Relaxed structures: WRuNiSi3

In WRuNiSi3, every W atom was replaced by Ti, V, Nb or Ta. Each began in the structure of WRuNiSi3, and the atoms and the lattice relaxed within its symmetry.

WRuNiSi3 (R3m), relaxed in PBEsol (VASP):
{"group": "R3m", "cell": {"a": 3.894, "c": 19.981}, "sites": [["Ni", "3a", 0, 0, 0.4996], ["Ru", "3a", 0, 0, 0.9992], ["Si", "3a", 0, 0, 0.38], ["Si", "3a", 0, 0, 0.6208], ["Si", "3a", 0, 0, 0.8756], ["W", "3a", 0, 0, 0.1247]]}

TiRuNiSi3 (R3m), unstable to distortion according to a learned potential, relaxed in PBEsol (VASP):
{"group": "R3m", "cell": {"a": 3.855, "c": 20.29}, "sites": [["Ni", "3a", 0, 0, 0.4976], ["Ru", "3a", 0, 0, 0.0016], ["Si", "3a", 0, 0, 0.1245], ["Si", "3a", 0, 0, 0.3842], ["Si", "3a", 0, 0, 0.6182], ["Ti", "3a", 0, 0, 0.8738]]}

VRuNiSi3 (R3m), unstable to distortion according to a learned potential, relaxed in PBEsol (VASP):
{"group": "R3m", "cell": {"a": 3.846, "c": 19.792}, "sites": [["Ni", "3a", 0, 0, 0.5002], ["Ru", "3a", 0, 0, 0.999], ["Si", "3a", 0, 0, 0.1265], ["Si", "3a", 0, 0, 0.3812], ["Si", "3a", 0, 0, 0.6181], ["V", "3a", 0, 0, 0.875]]}

NbRuNiSi3 (R3m), relaxed in PBEsol (VASP):
{"group": "R3m", "cell": {"a": 3.919, "c": 20.209}, "sites": [["Nb", "3a", 0, 0, 0.1255], ["Ni", "3a", 0, 0, 0.5025], ["Ru", "3a", 0, 0, 0.9992], ["Si", "3a", 0, 0, 0.3771], ["Si", "3a", 0, 0, 0.6201], ["Si", "3a", 0, 0, 0.8756]]}

TaRuNiSi3 (R3m), relaxed in PBEsol (VASP):
{"group": "R3m", "cell": {"a": 3.925, "c": 20.169}, "sites": [["Ni", "3a", 0, 0, 0.5023], ["Ru", "3a", 0, 0, 0.9992], ["Si", "3a", 0, 0, 0.3773], ["Si", "3a", 0, 0, 0.6208], ["Si", "3a", 0, 0, 0.875], ["Ta", "3a", 0, 0, 0.1254]]}

TiRuNiSi3 (R3m), held on the lattice of WRuNiSi3, relaxed in r2SCAN (VASP):
{"group": "R3m", "cell": {"a": 3.9, "c": 20.058}, "sites": [["Ni", "3a", 0, 0, 0.4972], ["Ru", "3a", 0, 0, 0.0016], ["Si", "3a", 0, 0, 0.1252], ["Si", "3a", 0, 0, 0.3831], ["Si", "3a", 0, 0, 0.6192], ["Ti", "3a", 0, 0, 0.8736]]}

TiRuNiSi3 (R3m), held on the lattice of WRuNiSi3, relaxed in PBEsol (VASP):
{"group": "R3m", "cell": {"a": 3.893, "c": 19.985}, "sites": [["Ni", "3a", 0, 0, 0.4975], ["Ru", "3a", 0, 0, 0.0017], ["Si", "3a", 0, 0, 0.1257], ["Si", "3a", 0, 0, 0.3825], ["Si", "3a", 0, 0, 0.619], ["Ti", "3a", 0, 0, 0.8737]]}
